Relaxed structures: Li3NbS2Te2

One point defect at a time was put into Li3NbS2Te2: Nb vacancy; S-on-Te antisite. The perfect cell has 32 atoms. Its lattice was held, and the atoms relaxed.

A neutral S-on-Te antisite in Li3NbS2Te2 (Cmm2), 32-atom cell, relaxed in PBEsol (GPAW):
32
Lattice="-8.2162 0 -5.8949 8.2162 0 -5.8949 0 -8.4979 5.8949" pbc="T T T"
Li 2.061 -2.152 -8.484
Li -2.074 -2.116 -8.459
Li -0.034 -4.274 -6.252
Li 4.108 -0.031 -6.243
Te -4.108 -2.164 -4.554
Te 0.007 -6.418 -4.504
Te 4.108 -2.221 -4.514
Te 0.027 -2.069 -4.534
Li 2.278 -6.371 -2.865
Li 5.938 -6.371 -2.865
Li -6.166 -6.391 -2.622
Li -2.05 -6.391 -2.622
Li -2.061 -2.152 -2.589
Li 2.074 -2.116 -2.564
S 1.892 -8.451 -1.488
S 2.235 -4.311 -1.48
S 5.981 -4.311 -1.48
S -6.283 -8.483 -1.374
S -1.934 -8.483 -1.374
S -5.981 -4.298 -1.373
S -2.236 -4.298 -1.373
Li 0.034 -4.274 -0.357
Nb 0.013 -8.479 -0.174
Nb 4.108 -4.267 -0.172
Li -4.108 -8.239 -0.12
Nb -4.108 -4.371 -0.06
S -4.108 -6.198 1.297
Te -0.007 -6.418 1.391
Te 4.108 -6.347 1.372
Te -0.027 -2.069 1.361
S -1.892 -8.451 4.407
Nb -0.013 -8.479 5.721
